Relaxed structures: HfSiC2

A uniaxial stress strained HfSiC2 along [0001]. Positive strain is tensile. Indices refer to the conventional cell of the ordered crystal (R3m). The atoms and the rest of the lattice relaxed, so that the only stress is the imposed one.

HfSiC2 (R3m), +0.75% uniaxial strain along [0001], relaxed in r2SCAN (VASP):
{"group": "R3m", "cell": {"a": 3.295, "c": 67.005}, "sites": [["C", "3a", 0, 0, 0.0323], ["C", "3a", 0, 0, 0.1524], ["C", "3a", 0, 0, 0.2818], ["C", "3a", 0, 0, 0.44], ["C", "3a", 0, 0, 0.5318], ["C", "3a", 0, 0, 0.6615], ["C", "3a", 0, 0, 0.7361], ["C", "3a", 0, 0, 0.9113], ["Hf", "3a", 0, 0, 0.1199], ["Hf", "3a", 0, 0, 0.4991], ["Hf", "3a", 0, 0, 0.6283], ["Hf", "3a", 0, 0, 0.8781], ["Si", "3a", 0, 0, 0.0036], ["Si", "3a", 0, 0, 0.2535], ["Si", "3a", 0, 0, 0.4118], ["Si", "3a", 0, 0, 0.7076]]}

HfSiC2 (R3m), +0.75% uniaxial strain along [0001], relaxed in PBEsol (VASP):
{"group": "R3m", "cell": {"a": 3.279, "c": 66.97}, "sites": [["C", "3a", 0, 0, 0.0887], ["C", "3a", 0, 0, 0.264], ["C", "3a", 0, 0, 0.3384], ["C", "3a", 0, 0, 0.4682], ["C", "3a", 0, 0, 0.5601], ["C", "3a", 0, 0, 0.7183], ["C", "3a", 0, 0, 0.8476], ["C", "3a", 0, 0, 0.9678], ["Hf", "3a", 0, 0, 0.1218], ["Hf", "3a", 0, 0, 0.3715], ["Hf", "3a", 0, 0, 0.5007], ["Hf", "3a", 0, 0, 0.88], ["Si", "3a", 0, 0, 0.2925], ["Si", "3a", 0, 0, 0.5883], ["Si", "3a", 0, 0, 0.7466], ["Si", "3a", 0, 0, 0.9965]]}

HfSiC2 (R3m), +1.5% uniaxial strain along [0001], relaxed in r2SCAN (VASP):
{"group": "R3m", "cell": {"a": 3.29, "c": 67.504}, "sites": [["C", "3a", 0, 0, 0.0323], ["C", "3a", 0, 0, 0.1524], ["C", "3a", 0, 0, 0.2817], ["C", "3a", 0, 0, 0.4399], ["C", "3a", 0, 0, 0.5318], ["C", "3a", 0, 0, 0.6616], ["C", "3a", 0, 0, 0.736], ["C", "3a", 0, 0, 0.9113], ["Hf", "3a", 0, 0, 0.1199], ["Hf", "3a", 0, 0, 0.4991], ["Hf", "3a", 0, 0, 0.6284], ["Hf", "3a", 0, 0, 0.8781], ["Si", "3a", 0, 0, 0.0036], ["Si", "3a", 0, 0, 0.2535], ["Si", "3a", 0, 0, 0.4118], ["Si", "3a", 0, 0, 0.7077]]}

HfSiC2 (R3m), +1.5% uniaxial strain along [0001], relaxed in PBEsol (VASP):
{"group": "R3m", "cell": {"a": 3.274, "c": 67.468}, "sites": [["C", "3a", 0, 0, 0.0887], ["C", "3a", 0, 0, 0.264], ["C", "3a", 0, 0, 0.3384], ["C", "3a", 0, 0, 0.4682], ["C", "3a", 0, 0, 0.5602], ["C", "3a", 0, 0, 0.7183], ["C", "3a", 0, 0, 0.8476], ["C", "3a", 0, 0, 0.9678], ["Hf", "3a", 0, 0, 0.1218], ["Hf", "3a", 0, 0, 0.3715], ["Hf", "3a", 0, 0, 0.5007], ["Hf", "3a", 0, 0, 0.88], ["Si", "3a", 0, 0, 0.2924], ["Si", "3a", 0, 0, 0.5883], ["Si", "3a", 0, 0, 0.7466], ["Si", "3a", 0, 0, 0.9965]]}

HfSiC2 (R3m), +2.25% uniaxial strain along [0001], relaxed in r2SCAN (VASP):
{"group": "R3m", "cell": {"a": 3.284, "c": 68.003}, "sites": [["C", "3a", 0, 0, 0.0886], ["C", "3a", 0, 0, 0.264], ["C", "3a", 0, 0, 0.3384], ["C", "3a", 0, 0, 0.4683], ["C", "3a", 0, 0, 0.5602], ["C", "3a", 0, 0, 0.7183], ["C", "3a", 0, 0, 0.8477], ["C", "3a", 0, 0, 0.9677], ["Hf", "3a", 0, 0, 0.1218], ["Hf", "3a", 0, 0, 0.3716], ["Hf", "3a", 0, 0, 0.5009], ["Hf", "3a", 0, 0, 0.8801], ["Si", "3a", 0, 0, 0.2923], ["Si", "3a", 0, 0, 0.5882], ["Si", "3a", 0, 0, 0.7464], ["Si", "3a", 0, 0, 0.9963]]}

HfSiC2 (R3m), +2.25% uniaxial strain along [0001], relaxed in PBEsol (VASP):
{"group": "R3m", "cell": {"a": 3.268, "c": 67.967}, "sites": [["C", "3a", 0, 0, 0.0322], ["C", "3a", 0, 0, 0.1523], ["C", "3a", 0, 0, 0.2816], ["C", "3a", 0, 0, 0.4397], ["C", "3a", 0, 0, 0.5317], ["C", "3a", 0, 0, 0.6616], ["C", "3a", 0, 0, 0.736], ["C", "3a", 0, 0, 0.9113], ["Hf", "3a", 0, 0, 0.12], ["Hf", "3a", 0, 0, 0.4993], ["Hf", "3a", 0, 0, 0.6286], ["Hf", "3a", 0, 0, 0.8783], ["Si", "3a", 0, 0, 0.0036], ["Si", "3a", 0, 0, 0.2534], ["Si", "3a", 0, 0, 0.4117], ["Si", "3a", 0, 0, 0.7076]]}

HfSiC2 (R3m), +2.25% uniaxial strain along [0001], other dimensions held, relaxed in r2SCAN (VASP):
{"group": "R3m", "cell": {"a": 3.301, "c": 68.003}, "sites": [["C", "3a", 0, 0, 0.0323], ["C", "3a", 0, 0, 0.1524], ["C", "3a", 0, 0, 0.2817], ["C", "3a", 0, 0, 0.4399], ["C", "3a", 0, 0, 0.5317], ["C", "3a", 0, 0, 0.6615], ["C", "3a", 0, 0, 0.7361], ["C", "3a", 0, 0, 0.9113], ["Hf", "3a", 0, 0, 0.1199], ["Hf", "3a", 0, 0, 0.4991], ["Hf", "3a", 0, 0, 0.6284], ["Hf", "3a", 0, 0, 0.8781], ["Si", "3a", 0, 0, 0.0036], ["Si", "3a", 0, 0, 0.2535], ["Si", "3a", 0, 0, 0.4118], ["Si", "3a", 0, 0, 0.7077]]}

HfSiC2 (R3m), +2.25% uniaxial strain along [0001], other dimensions held, relaxed in PBEsol (VASP):
{"group": "R3m", "cell": {"a": 3.286, "c": 67.967}, "sites": [["C", "3a", 0, 0, 0.0322], ["C", "3a", 0, 0, 0.1524], ["C", "3a", 0, 0, 0.2817], ["C", "3a", 0, 0, 0.4398], ["C", "3a", 0, 0, 0.5317], ["C", "3a", 0, 0, 0.6615], ["C", "3a", 0, 0, 0.736], ["C", "3a", 0, 0, 0.9113], ["Hf", "3a", 0, 0, 0.12], ["Hf", "3a", 0, 0, 0.4992], ["Hf", "3a", 0, 0, 0.6285], ["Hf", "3a", 0, 0, 0.8782], ["Si", "3a", 0, 0, 0.0036], ["Si", "3a", 0, 0, 0.2534], ["Si", "3a", 0, 0, 0.4117], ["Si", "3a", 0, 0, 0.7076]]}
